Relaxed structures: LuFeGe2

Biaxial strain was applied to LuFeGe2 in the (001) plane. Positive strain is tensile. The atoms and the rest of the lattice relaxed, so that the only stress is the imposed one.

LuFeGe2 (Cmcm), unstable to distortion according to a learned potential, relaxed in r2SCAN:
{"group": "Cmcm", "cell": {"a": 4.051, "b": 16.803, "c": 4.034}, "sites": [["Fe", "4c", 0, 0.3225, 0.25], ["Ge", "4c", 0, 0.25, 0.75], ["Ge", "4c", 0, 0.4552, 0.25], ["Lu", "4c", 0, 0.1128, 0.25]]}

LuFeGe2 (Cmcm), unstable to distortion according to a learned potential, relaxed in r2SCAN+rVV10:
{"group": "Cmcm", "cell": {"a": 4.026, "b": 16.793, "c": 4.015}, "sites": [["Fe", "4c", 0, 0.3229, 0.25], ["Ge", "4c", 0, 0.25, 0.75], ["Ge", "4c", 0, 0.4554, 0.25], ["Lu", "4c", 0, 0.1127, 0.25]]}

LuFeGe2 (Cmcm), -1.5% biaxial strain in the (001) plane, relaxed in r2SCAN:
{"group": "Cmcm", "cell": {"a": 3.99, "b": 16.547, "c": 4.125}, "sites": [["Fe", "4c", 0, 0.3217, 0.75], ["Ge", "4c", 0, 0.2523, 0.25], ["Ge", "4c", 0, 0.4559, 0.75], ["Lu", "4c", 0, 0.1111, 0.75]]}

LuFeGe2 (Cmcm), -1.5% biaxial strain in the (001) plane, relaxed in PBEsol:
{"group": "Cmcm", "cell": {"a": 3.926, "b": 16.471, "c": 4.134}, "sites": [["Fe", "4c", 0, 0.3221, 0.75], ["Ge", "4c", 0, 0.2534, 0.25], ["Ge", "4c", 0, 0.4567, 0.75], ["Lu", "4c", 0, 0.1104, 0.75]]}

LuFeGe2 (Cmcm), -1.5% biaxial strain in the (001) plane, relaxed in HSE06:
{"group": "Cmcm", "cell": {"a": 4.026, "b": 16.602, "c": 4.087}, "sites": [["Fe", "4c", 0, 0.3215, 0.75], ["Ge", "4c", 0, 0.2509, 0.25], ["Ge", "4c", 0, 0.4554, 0.75], ["Lu", "4c", 0, 0.1128, 0.75]]}

LuFeGe2 (Cmcm), -3% biaxial strain in the (001) plane, relaxed in r2SCAN:
{"group": "Cmcm", "cell": {"a": 3.929, "b": 16.295, "c": 4.216}, "sites": [["Fe", "4c", 0, 0.3212, 0.75], ["Ge", "4c", 0, 0.2541, 0.25], ["Ge", "4c", 0, 0.4574, 0.75], ["Lu", "4c", 0, 0.1094, 0.75]]}

LuFeGe2 (Cmcm), -3% biaxial strain in the (001) plane, relaxed in PBEsol:
{"group": "Cmcm", "cell": {"a": 3.866, "b": 16.221, "c": 4.228}, "sites": [["Fe", "4c", 0, 0.3217, 0.75], ["Ge", "4c", 0, 0.2553, 0.25], ["Ge", "4c", 0, 0.4586, 0.75], ["Lu", "4c", 0, 0.1085, 0.75]]}

LuFeGe2 (Cmcm), -3% biaxial strain in the (001) plane, relaxed in HSE06:
{"group": "Cmcm", "cell": {"a": 3.965, "b": 16.349, "c": 4.162}, "sites": [["Fe", "4c", 0, 0.3208, 0.75], ["Ge", "4c", 0, 0.2523, 0.25], ["Ge", "4c", 0, 0.4561, 0.75], ["Lu", "4c", 0, 0.1113, 0.75]]}

LuFeGe2 (Cmcm), -4.5% biaxial strain in the (001) plane, relaxed in r2SCAN:
{"group": "Cmcm", "cell": {"a": 3.868, "b": 16.043, "c": 4.305}, "sites": [["Fe", "4c", 0, 0.3209, 0.75], ["Ge", "4c", 0, 0.2556, 0.25], ["Ge", "4c", 0, 0.4592, 0.75], ["Lu", "4c", 0, 0.1078, 0.75]]}

LuFeGe2 (Cmcm), -4.5% biaxial strain in the (001) plane, relaxed in PBEsol:
{"group": "Cmcm", "cell": {"a": 3.806, "b": 15.97, "c": 4.293}, "sites": [["Fe", "4c", 0, 0.3213, 0.75], ["Ge", "4c", 0, 0.2568, 0.25], ["Ge", "4c", 0, 0.4599, 0.75], ["Lu", "4c", 0, 0.1074, 0.75]]}

LuFeGe2 (Cmcm), -4.5% biaxial strain in the (001) plane, relaxed in r2SCAN+rVV10:
{"group": "Cmcm", "cell": {"a": 3.845, "b": 16.036, "c": 4.285}, "sites": [["Fe", "4c", 0, 0.3212, 0.75], ["Ge", "4c", 0, 0.2557, 0.25], ["Ge", "4c", 0, 0.4594, 0.75], ["Lu", "4c", 0, 0.1078, 0.75]]}

LuFeGe2 (Cmcm), -4.5% biaxial strain in the (001) plane, relaxed in HSE06:
{"group": "Cmcm", "cell": {"a": 3.904, "b": 16.096, "c": 4.244}, "sites": [["Fe", "4c", 0, 0.3207, 0.75], ["Ge", "4c", 0, 0.2537, 0.25], ["Ge", "4c", 0, 0.4575, 0.75], ["Lu", "4c", 0, 0.11, 0.75]]}

LuFeGe2 (Cmcm), -4.5% biaxial strain in the (001) plane, other dimensions held, relaxed in r2SCAN:
{"group": "Cmcm", "cell": {"a": 3.868, "b": 16.043, "c": 4.035}, "sites": [["Fe", "4c", 0, 0.3223, 0.75], ["Ge", "4c", 0, 0.2529, 0.25], ["Ge", "4c", 0, 0.4576, 0.75], ["Lu", "4c", 0, 0.1088, 0.75]]}

LuFeGe2 (Cmcm), -4.5% biaxial strain in the (001) plane, other dimensions held, relaxed in PBEsol:
{"group": "Cmcm", "cell": {"a": 3.806, "b": 15.97, "c": 4.049}, "sites": [["Fe", "4c", 0, 0.3227, 0.75], ["Ge", "4c", 0, 0.2543, 0.25], ["Ge", "4c", 0, 0.4586, 0.75], ["Lu", "4c", 0, 0.108, 0.75]]}

LuFeGe2 (Cmcm), -4.5% biaxial strain in the (001) plane, other dimensions held, relaxed in HSE06:
{"group": "Cmcm", "cell": {"a": 3.904, "b": 16.096, "c": 3.99}, "sites": [["Fe", "4c", 0, 0.3219, 0.75], ["Ge", "4c", 0, 0.2513, 0.25], ["Ge", "4c", 0, 0.4568, 0.75], ["Lu", "4c", 0, 0.1098, 0.75]]}
